Relaxed structures: Al2SbAs

In Al2SbAs, every Sb atom was replaced by N or P. Each began in the structure of Al2SbAs, and the atoms and the lattice relaxed within its symmetry.

Al2AsN (F-43m), unstable to distortion according to a learned potential, relaxed in PBEsol (VASP):
{"group": "F-43m", "cell": {"a": 10.142}, "sites": [["Al", "4c", 0.25, 0.25, 0.25], ["Al", "4d", 0.25, 0.25, 0.75], ["Al", "24f", 0, 0, 0.2841], ["As", "16e", 0.1192, 0.1192, 0.8808], ["N", "16e", 0.1166, 0.1166, 0.3834]]}
